Pt2Al3Ga (Pn-3m)

Pt2Al3Ga was built from PtGa2 (Fm-3m) by replacing 75% of the Ga by Al in an ordered pattern.

Method
The geometry is from PBEsol (420 eV cutoff) under symmetry constraints. Values from the machine-learned potential MACE-MPA-0 and r2SCAN follow a separate relaxation.

Computing times, on virtual CPUs of a shared Intel Xeon (Granite Rapids) server
Method | k-points | Work | Runs | Total CPU time
PBEsol | 5×5×5 | 5 cells of 12 atoms, relaxed, some with phonons and elastic constants | 68 | 84 min
r2SCAN | 5×5×5 | 5 cells of 12 atoms, relaxed, some with phonons and elastic constants | 44 | 95 min
MACE-MPA-0 | n/a | 5 cells of 12 atoms, relaxed, some with phonons and elastic constants | 51 | 2.5 min
This crystal was computed as one of a series. A total includes any relaxation, mostly from another method's geometry, and further runs for band edges, spin states, other properties or references, whose cells and meshes can differ.

PBEsol: This metal's shear constants change too much with the k-mesh or smearing to give. The density of states is a broadened average over interpolated bands, and can be 20% or more from the value at the Fermi level itself.

Structure
{"space_group": "Pn-3m (No. 224, origin choice 1)", "abc_angstrom": [5.897, 5.897, 5.897], "angles": [90, 90, 90], "sites": [["Al", "6d", 0, 0, 0.5], ["Ga", "2a", 0, 0, 0], ["Pt", "4b", 0.25, 0.25, 0.25]]}

Properties
Formation energy (eV/atom): PBEsol gives −0.808, MACE-MPA-0 gives −0.823, r2SCAN gives −0.894
Volume per atom (Å³): PBEsol gives 17.09, MACE-MPA-0 gives 17.55, r2SCAN gives 17.18
Bulk modulus (GPa): PBEsol gives 140, MACE-MPA-0 gives 111, r2SCAN gives 142
Density of states within 0.4 eV of E_F (states/eV per atom): PBEsol gives 0.34, r2SCAN gives 0.32

It has no band gap in PBEsol. With 7×7×7 k-points in place of 5×5×5, PBEsol gives a density of states within 0.4 eV of E_F of 0.40 states/eV per atom.

Stability
At 0 K, PBEsol finds no imaginary vibration at the zone centre. Its PBEsol energy of mixing from PtGa2 and PtAl2 in the Fm-3m structure is −3 meV/atom.